Relaxed structures: LaAlRu

One point defect at a time was put into strained LaAlRu: Ru vacancy; Al-on-Ru antisite. The perfect cell has 24 atoms. Its lattice was held, and the atoms relaxed.

LaAlRu (Imma), under +2.25% of biaxial strain in the (001) plane (on the ordered crystal's own axes), relaxed in PBE (GPAW):
{"group": "Imma", "cell": {"a": 6.009, "b": 6.042, "c": 6.844}, "sites": [["Al", "4c", 0.25, 0.25, 0.25], ["La", "4e", 0, 0.25, 0.6602], ["Ru", "4a", 0, 0, 0]]}

A neutral Ru vacancy in LaAlRu (Imma), under +2.25% of biaxial strain in the (001) plane (on the ordered crystal's own axes), 24-atom cell, relaxed in PBE (GPAW):
{"group": "C2/m", "cell": {"a": 12.085, "b": 12.019, "c": 9.13, "beta": 131.44}, "sites": [["Al", "8j", 0.003, 0.1366, 0.2351], ["Al", "8j", 0.0035, 0.3829, 0.7589], ["La", "4i", 0.206, 0, 0.1486], ["La", "4i", 0.2214, 0.5, 0.1911], ["La", "8j", 0.2033, 0.2536, 0.657], ["Ru", "2d", 0, 0.5, 0.5], ["Ru", "4e", 0.25, 0.25, 0], ["Ru", "4g", 0, 0.2652, 0], ["Ru", "4i", 0.236, 0, 0.4781]]}

A neutral Al-on-Ru antisite in LaAlRu (Imma), under +2.25% of biaxial strain in the (001) plane (on the ordered crystal's own axes), 24-atom cell, relaxed in PBE (GPAW):
{"group": "C2/m", "cell": {"a": 12.085, "b": 12.019, "c": 9.13, "beta": 131.44}, "sites": [["Al", "2c", 0, 0, 0.5], ["Al", "8j", 0.0056, 0.3732, 0.2632], ["Al", "8j", 0.0065, 0.1263, 0.768], ["La", "4i", 0.1799, 0.5, 0.1244], ["La", "4i", 0.2068, 0, 0.1693], ["La", "8j", 0.2071, 0.2443, 0.6633], ["Ru", "2d", 0, 0.5, 0.5], ["Ru", "4e", 0.25, 0.25, 0], ["Ru", "4g", 0, 0.2558, 0], ["Ru", "4i", 0.2421, 0, 0.512]]}
